Relaxed structures: PtPd2NiSi4

Biaxial strain was applied to PtPd2NiSi4 in the (001) plane. Positive strain is tensile. Indices refer to the conventional cell of the ordered crystal (Pm). The atoms and the rest of the lattice relaxed, so that the only stress is the imposed one.

PtPd2NiSi4 (Pm), -1.5% biaxial strain in the (001) plane, relaxed in PBEsol (VASP):
{"group": "Pm", "cell": {"a": 5.362, "b": 3.413, "c": 6.016, "beta": 90.21}, "sites": [["Ni", "1b", 0.4937, 0.5, 0.6935], ["Pd", "1a", 0.5057, 0, 0.3171], ["Pd", "1b", 0.9917, 0.5, 0.8058], ["Pt", "1a", 0.0023, 0, 0.1904], ["Si", "1a", 0.1929, 0, 0.5863], ["Si", "1a", 0.6644, 0, 0.9115], ["Si", "1b", 0.3301, 0.5, 0.0643], ["Si", "1b", 0.8192, 0.5, 0.4311]]}

PtPd2NiSi4 (Pm), +1.5% biaxial strain in the (001) plane, relaxed in PBEsol (VASP):
{"group": "Pm", "cell": {"a": 5.525, "b": 3.517, "c": 5.84, "beta": 90.14}, "sites": [["Ni", "1b", 0.496, 0.5, 0.6948], ["Pd", "1a", 0.505, 0, 0.3178], ["Pd", "1b", 0.9937, 0.5, 0.8059], ["Pt", "1a", 0.0009, 0, 0.1914], ["Si", "1a", 0.1917, 0, 0.5903], ["Si", "1a", 0.6669, 0, 0.9056], ["Si", "1b", 0.3289, 0.5, 0.0697], ["Si", "1b", 0.8168, 0.5, 0.4244]]}

PtPd2NiSi4 (Pm), +3% biaxial strain in the (001) plane, relaxed in PBEsol (VASP):
{"group": "Pm", "cell": {"a": 5.606, "b": 3.569, "c": 5.753, "beta": 90.11}, "sites": [["Ni", "1b", 0.498, 0.5, 0.6958], ["Pd", "1a", 0.5046, 0, 0.3187], ["Pd", "1b", 0.9951, 0.5, 0.8055], ["Pt", "1a", 0.9998, 0, 0.1915], ["Si", "1a", 0.1911, 0, 0.5922], ["Si", "1a", 0.668, 0, 0.9026], ["Si", "1b", 0.3281, 0.5, 0.0729], ["Si", "1b", 0.8155, 0.5, 0.4209]]}

PtPd2NiSi4 (Pm), +3% biaxial strain in the (001) plane, other dimensions held, relaxed in PBEsol (VASP):
{"group": "Pm", "cell": {"a": 5.606, "b": 3.569, "c": 5.925, "beta": 90.18}, "sites": [["Ni", "1b", 0.4995, 0.5, 0.6977], ["Pd", "1a", 0.5023, 0, 0.3162], ["Pd", "1b", 0.9968, 0.5, 0.8037], ["Pt", "1a", 0.9977, 0, 0.1926], ["Si", "1a", 0.1927, 0, 0.5891], ["Si", "1a", 0.67, 0, 0.9069], ["Si", "1b", 0.3259, 0.5, 0.0702], ["Si", "1b", 0.8152, 0.5, 0.4236]]}
